Relaxed structures: PbSnS2

Biaxial strain was applied to a sheet of PbSnS2 in its plane. Positive strain is tensile. Only the atoms relaxed in the strained cells.

A sheet of PbSnS2, relaxed in PBE (VASP):
4
Lattice="4.1723 0 0 0 4.2801 0 0 0 15.9511" pbc="T T F"
Pb 2.086 1.945 6.56
S 0 3.937 6.788
S 2.086 1.724 9.221
Sn 0 4.185 9.385

A sheet of PbSnS2, -0.75% biaxial strain in its plane, relaxed in PBE (VASP):
4
Lattice="4.1413 0 0 0 4.2471 0 0 0 15.9511" pbc="T T F"
Pb 2.071 1.91 6.549
S 0 3.918 6.794
S 2.071 1.732 9.215
Sn 0 4.142 9.396

A sheet of PbSnS2, +0.75% biaxial strain in its plane, relaxed in PBE (VASP):
4
Lattice="4.2039 0 0 0 4.3113 0 0 0 15.9511" pbc="T T F"
Pb 2.102 1.981 6.569
S 0 3.954 6.785
S 2.102 1.716 9.223
Sn 0 4.227 9.377

A sheet of PbSnS2, +1.5% biaxial strain in its plane, relaxed in PBE (VASP):
4
Lattice="4.2352 0 0 0 4.3434 0 0 0 15.9511" pbc="T T F"
Pb 2.118 2.019 6.577
S 0 3.97 6.783
S 2.118 1.709 9.224
Sn 0 4.269 9.37
